Relaxed structures: K3LaBr6

Films of K3LaBr6 with (11-20) faces were cut to different thicknesses. Each has the bulk's composition, and bare surfaces. Indices refer to the conventional cell of the ordered crystal (R-3). The in-plane lattice was held at the bulk's, and all atoms relaxed.

K3LaBr6 (R-3), relaxed in PBEsol:
{"group": "R-3", "cell": {"a": 8.244, "c": 20.279}, "sites": [["Br", "18f", 0.0303, 0.2954, 0.5871], ["K", "3a", 0, 0, 0], ["K", "6c", 0, 0, 0.2904], ["La", "3b", 0, 0, 0.5]]}

The (11-20) surface of K3LaBr6 (R-3), 4.1 Å film, relaxed in HSE06:
10
Lattice="11.8676 -0.0653 0 -0.0846 8.4376 0 0 0 16.623" pbc="T T F"
Br 6.072 1.499 6.776
Br 0.992 6.694 7.435
Br 9.183 5.112 7.843
K 3.675 0.124 8.294
La -0.042 4.219 8.311
K 5.891 4.186 8.311
K 8.108 8.249 8.329
Br 2.6 3.26 8.78
Br 10.791 1.678 9.188
Br 5.711 6.874 9.847

The (11-20) surface of K3LaBr6 (R-3), 4.1 Å film, relaxed in PBEsol:
10
Lattice="11.6752 0.0022 0 -0.0362 8.2678 0 0 0 16.623" pbc="T T F"
Br 5.931 1.482 6.779
Br 0.94 6.636 7.497
Br 9.015 5.008 7.802
K 3.594 0.144 8.339
La -0.018 4.134 8.311
K 5.819 4.135 8.311
K 8.045 8.126 8.284
Br 2.624 3.262 8.821
Br 10.699 1.634 9.126
Br 5.708 6.788 9.844

The (11-20) surface of K3LaBr6 (R-3), 4.1 Å film, relaxed in r2SCAN:
10
Lattice="11.7842 -0.0171 0 -0.0503 8.3546 0 0 0 16.623" pbc="T T F"
Br 6.023 1.489 6.758
Br 0.948 6.692 7.453
Br 9.087 5.052 7.829
K 3.625 0.148 8.304
La -0.025 4.177 8.311
K 5.867 4.169 8.311
K 8.109 8.19 8.319
Br 2.647 3.286 8.794
Br 10.786 1.645 9.17
Br 5.711 6.849 9.865

The (11-20) surface of K3LaBr6 (R-3), 8.2 Å film, relaxed in HSE06:
20
Lattice="11.8676 -0.0653 0 -0.0846 8.4376 0 0 0 20.7442" pbc="T T F"
Br 0.684 6.386 7.1
Br 9.232 4.281 7.514
K 9.033 7.537 7.958
K 2.498 0.355 8.504
K 6.186 3.552 8.589
Br 5.775 0.465 8.698
Br 11.345 1.417 8.814
Br 2.834 3.736 8.976
La 11.781 4.301 9.023
Br 6.998 6.038 10.236
Br 10.676 6.52 10.508
La 5.894 8.257 11.721
Br 3.057 0.45 11.768
Br 6.414 2.704 11.93
Br 0.117 3.721 12.046
K 11.573 0.569 12.155
K 3.393 3.831 12.24
K 8.642 5.021 12.786
Br 8.443 8.278 13.23
Br 5.123 6.237 13.645

The (11-20) surface of K3LaBr6 (R-3), 8.2 Å film, relaxed in PBEsol:
20
Lattice="11.6752 0.0022 0 -0.0362 8.2678 0 0 0 20.7442" pbc="T T F"
Br 0.631 6.304 7.162
Br 9.099 4.223 7.536
K 8.943 7.44 7.96
K 2.447 0.347 8.55
K 6.095 3.51 8.574
Br 5.66 0.464 8.684
Br 11.15 1.421 8.916
Br 2.808 3.664 8.982
La 11.594 4.28 9.072
Br 6.972 5.936 10.206
Br 10.486 6.469 10.539
La 5.865 8.125 11.672
Br 3.011 0.471 11.763
Br 6.345 2.716 11.828
Br 0.159 3.671 12.061
K 11.4 0.627 12.17
K 3.373 3.788 12.195
K 8.515 4.965 12.785
Br 8.36 8.182 13.209
Br 5.152 6.098 13.583

The (11-20) surface of K3LaBr6 (R-3), 8.2 Å film, relaxed in r2SCAN:
20
Lattice="11.7842 -0.0171 0 -0.0503 8.3546 0 0 0 20.7442" pbc="T T F"
Br 0.665 6.344 7.086
Br 9.158 4.261 7.502
K 8.968 7.526 7.944
K 2.491 0.348 8.49
K 6.132 3.554 8.559
Br 5.748 0.471 8.665
Br 11.274 1.423 8.863
Br 2.846 3.716 9.008
La 11.699 4.311 9.033
Br 7.006 5.978 10.238
Br 10.594 6.528 10.507
Br 3.021 0.453 11.737
La 5.902 8.196 11.712
Br 6.377 2.729 11.882
Br 0.119 3.697 12.079
K 11.519 0.598 12.186
K 3.376 3.821 12.254
K 8.633 4.98 12.8
Br 8.442 8.245 13.242
Br 5.151 6.179 13.659

The (11-20) surface of K3LaBr6 (R-3), 12.4 Å film, relaxed in HSE06:
30
Lattice="11.8676 -0.0653 0 -0.0846 8.4376 0 0 0 24.8654" pbc="T T F"
Br 5.799 0.894 7.002
Br 0.75 6.566 7.008
Br 9.098 4.738 7.438
K 8.466 8.111 7.991
K 5.994 3.837 8.081
K 2.886 0.418 8.169
La 11.708 4.339 8.609
Br 11.278 1.472 9.013
Br 2.703 3.735 8.982
Br 6.581 6.575 10.249
Br 6.631 2.437 10.993
Br 11.095 5.488 11.131
Br 3.154 0.22 11.464
K 3.592 3.56 12.197
K 0 0 12.433
La 5.934 -0.033 12.433
K 8.191 4.812 12.668
Br 8.629 8.153 13.401
Br 0.688 2.884 13.735
Br 5.152 5.935 13.872
Br 5.202 1.797 14.617
Br 9.08 4.638 15.884
Br 0.505 6.901 15.853
La 0.075 4.033 16.256
K 8.897 7.954 16.696
K 5.789 4.535 16.785
K 3.317 0.262 16.875
Br 2.685 3.634 17.427
Br 11.033 1.806 17.858
Br 5.984 7.478 17.863

The (11-20) surface of K3LaBr6 (R-3), 12.4 Å film, relaxed in PBEsol:
30
Lattice="11.6752 0.0022 0 -0.0362 8.2678 0 0 0 24.8654" pbc="T T F"
Br 0.873 6.438 6.981
Br 5.725 0.997 7.11
Br 8.99 4.792 7.553
K 8.411 8.087 8.061
K 2.853 0.466 8.241
K 5.917 3.909 8.164
La 11.613 4.35 8.614
Br 11.216 1.492 8.952
Br 2.755 3.709 9.097
Br 6.55 6.509 10.236
Br 6.485 2.468 11.023
Br 11.03 5.44 11.149
Br 3.075 0.239 11.491
K 3.498 3.508 12.27
K 0 0 12.433
La 5.838 0.001 12.433
K 8.141 4.762 12.596
Br 8.564 8.031 13.375
Br 0.609 2.83 13.717
Br 5.154 5.802 13.843
Br 5.089 1.761 14.629
Br 8.884 4.561 15.769
Br 0.423 6.778 15.913
La 0.026 3.92 16.251
K 8.786 7.804 16.624
K 5.722 4.361 16.701
K 3.228 0.183 16.804
Br 2.649 3.478 17.312
Br 5.914 7.273 17.755
Br 10.766 1.832 17.884

The (11-20) surface of K3LaBr6 (R-3), 12.4 Å film, relaxed in r2SCAN:
30
Lattice="11.7842 -0.0171 0 -0.0503 8.3546 0 0 0 24.8654" pbc="T T F"
Br 5.798 0.853 7.078
Br 0.677 6.571 7.101
Br 9.03 4.648 7.456
K 5.946 3.84 8.064
K 8.507 8.025 8.116
K 2.884 0.398 8.232
La 11.634 4.31 8.654
Br 2.733 3.704 8.981
Br 11.231 1.454 9.224
Br 6.518 6.461 10.264
Br 6.621 2.418 10.932
Br 10.983 5.485 11.153
Br 3.11 0.259 11.487
K 3.611 3.594 12.176
K 0 0 12.433
La 5.892 -0.009 12.433
K 8.123 4.743 12.69
Br 8.624 8.079 13.379
Br 0.751 2.853 13.712
Br 5.113 5.92 13.934
Br 5.216 1.877 14.602
Br 0.503 6.883 15.642
Br 9.001 4.633 15.885
La 0.1 4.027 16.212
K 8.85 7.94 16.634
K 3.227 0.312 16.749
K 5.788 4.498 16.802
Br 2.704 3.689 17.409
Br 11.057 1.766 17.764
Br 5.936 7.485 17.788

The (11-20) surface of K3LaBr6 (R-3), 16.5 Å film, relaxed in HSE06:
40
Lattice="11.8676 -0.0653 0 -0.0846 8.4376 0 0 0 28.9866" pbc="T T F"
Br 5.871 0.973 6.948
Br 0.925 6.472 6.996
Br 9.154 4.802 7.619
K 8.459 8.127 7.98
K 3.03 0.35 8.188
K 6.027 3.841 8.208
La 11.82 4.312 8.64
Br 11.287 1.442 8.978
Br 2.771 3.625 9.097
Br 6.519 6.599 10.208
Br 6.529 2.402 11.143
Br 11.342 5.372 11.221
Br 3.134 0.139 11.481
K 11.802 0.088 12.217
K 3.489 3.501 12.385
K 8.297 4.824 12.5
La 5.792 8.302 12.502
Br 8.626 8.14 13.315
Br 5.322 5.772 13.922
Br 0.839 2.662 14.193
Br 5.052 1.524 14.794
Br 0.485 6.852 15.065
Br 9.048 4.419 15.672
La 0.014 4.322 16.485
K 9.377 7.734 16.487
K 2.403 0.685 16.601
K 5.957 4.033 16.77
Br 2.758 4.048 17.506
Br 11.23 1.719 17.844
Br 6.333 7.186 17.765
Br 11.155 5.959 18.778
Br 3.12 0.561 19.89
Br 6.472 2.679 20.009
La 5.854 8.247 20.347
K 11.732 0.28 20.779
K 2.862 3.836 20.798
K 9.215 4.432 21.007
Br 8.521 7.756 21.368
Br 0.02 3.213 22.039
Br 4.882 6.152 21.991

The (11-20) surface of K3LaBr6 (R-3), 16.5 Å film, relaxed in PBEsol:
40
Lattice="11.6752 0.0022 0 -0.0362 8.2678 0 0 0 28.9866" pbc="T T F"
Br 5.792 0.953 7.094
Br 0.899 6.394 7.116
Br 9.021 4.738 7.772
K 8.409 8.009 8.147
K 2.979 0.358 8.316
K 5.946 3.811 8.278
La 0.005 4.285 8.748
Br 11.196 1.429 9.063
Br 2.801 3.586 9.19
Br 6.435 6.471 10.267
Br 6.431 2.408 11.172
Br 11.236 5.303 11.332
Br 3.061 0.186 11.549
K 11.603 0.167 12.223
K 3.45 3.494 12.438
K 8.208 4.757 12.529
La 5.747 8.174 12.535
Br 8.559 8.012 13.313
Br 5.302 5.681 13.973
Br 0.844 2.581 14.186
Br 4.975 1.554 14.801
Br 0.481 6.722 15.013
Br 8.899 4.393 15.673
K 2.37 0.641 16.549
La 0.037 4.229 16.451
K 9.251 7.648 16.457
K 5.892 3.971 16.764
Br 2.759 3.949 17.437
Br 6.223 7.102 17.655
Br 11.064 1.73 17.815
Br 11.024 5.934 18.72
Br 3.018 0.549 19.797
Br 6.298 2.708 19.924
La 5.779 8.118 20.239
K 11.548 0.326 20.708
K 2.841 3.777 20.67
K 9.05 4.396 20.84
Br 8.438 7.667 21.215
Br 0.027 3.182 21.892
Br 4.885 6.009 21.871

The (11-20) surface of K3LaBr6 (R-3), 16.5 Å film, relaxed in r2SCAN:
40
Lattice="11.7842 -0.0171 0 -0.0503 8.3546 0 0 0 28.9866" pbc="T T F"
Br 5.837 0.956 6.998
Br 0.889 6.457 7.052
Br 9.083 4.753 7.705
K 8.462 8.083 8.082
K 5.975 3.853 8.188
K 3.009 0.344 8.262
La -0.016 4.317 8.687
Br 11.27 1.418 9.066
Br 2.814 3.608 9.126
Br 6.466 6.526 10.214
Br 6.478 2.4 11.098
Br 11.315 5.334 11.292
Br 3.069 0.15 11.522
K 11.699 0.127 12.226
K 3.453 3.51 12.398
K 8.253 4.776 12.494
La 5.775 8.243 12.512
Br 8.611 8.073 13.323
Br 5.306 5.721 13.954
Br 0.843 2.594 14.195
Br 5.024 1.575 14.791
Br 0.511 6.803 15.032
Br 8.99 4.433 15.664
La 0.042 4.28 16.474
K 9.348 7.73 16.492
K 2.414 0.659 16.589
K 5.952 4.024 16.76
Br 2.798 4.019 17.465
Br 6.286 7.172 17.695
Br 11.173 1.752 17.888
Br 11.135 5.981 18.773
Br 3.053 0.561 19.861
Br 6.381 2.734 19.92
La 5.832 8.207 20.3
K 2.858 3.825 20.725
K 11.677 0.298 20.798
K 9.139 4.423 20.905
Br 8.518 7.753 21.282
Br 4.928 6.066 21.935
Br 0.03 3.212 21.989
